Computed properties of BaZnGa2In (I-4m2)

This crystal was derived from BaZnGa2Al (I-4m2) by replacing Al by In.

How was it computed?
r2SCAN: meta-GGA DFT (VASP), gave the structure
PBEsol: plane-wave DFT (VASP), relaxed for itself
PET-MAD-S 1.6: machine-learned potential, relaxed for itself
SOGGA: plane-wave DFT (VASP), relaxed for itself

Computing times, on virtual CPUs of a shared Intel Xeon server
Method | k-points | One run
r2SCAN (VASP) | 8×8×8 | not given
r2SCAN (GPAW) | 8×8×8 | 1.9 min on 6 CPUs
PBEsol (VASP) | 8×8×8 | not given
SOGGA (VASP) | 8×8×8 | not given
TPSS (VASP) | 8×8×8 | not given
HSE06 (VASP) | 8×8×8 | not given
PET-MAD-S 1.6 | n/a | under 1 s on 1 CPU
One run is the wall time to compute the 5-atom cell from scratch, at fixed geometry with those k-points, plus any analysis of its bands, orbitals and charges, which differs between methods. HSE06 (VASP) takes its exact exchange from every second k-point along each axis.

SOGGA is a GGA for solids, which keeps the gradient expansion to second order. The density of states is a broadened average over interpolated bands, and can be 20% or more from the value at the Fermi level itself.

Where are the atoms?
{"space_group": "I-4m2 (No. 119)", "abc_angstrom": [4.579, 4.579, 11.334], "angles": [90, 90, 90], "sites": [["In", "2d", 0.5, 0, 0.25], ["Zn", "2c", 0, 0.5, 0.25], ["Ga", "4e", 0, 0, 0.3854], ["Ba", "2a", 0, 0, 0]]}

What does the calculation predict?
Formation energy (eV/atom): r2SCAN gives −0.451, PBEsol gives −0.403, PET-MAD-S 1.6 gives −0.467, SOGGA gives −0.398
Volume per atom (Å³): r2SCAN gives 23.76, PBEsol gives 22.97, PET-MAD-S 1.6 gives 23.70, SOGGA gives 22.61
Bulk modulus (GPa): PET-MAD-S 1.6 gives 48
Density of states at E_F (states/eV per atom): r2SCAN gives 0.30, PBEsol gives 0.31, SOGGA gives 0.30

It has no band gap in r2SCAN. It has none in HSE06 either.

What is known of its stability?
At 0 K, PET-MAD-S 1.6 finds no imaginary vibration in a supercell of 40 atoms.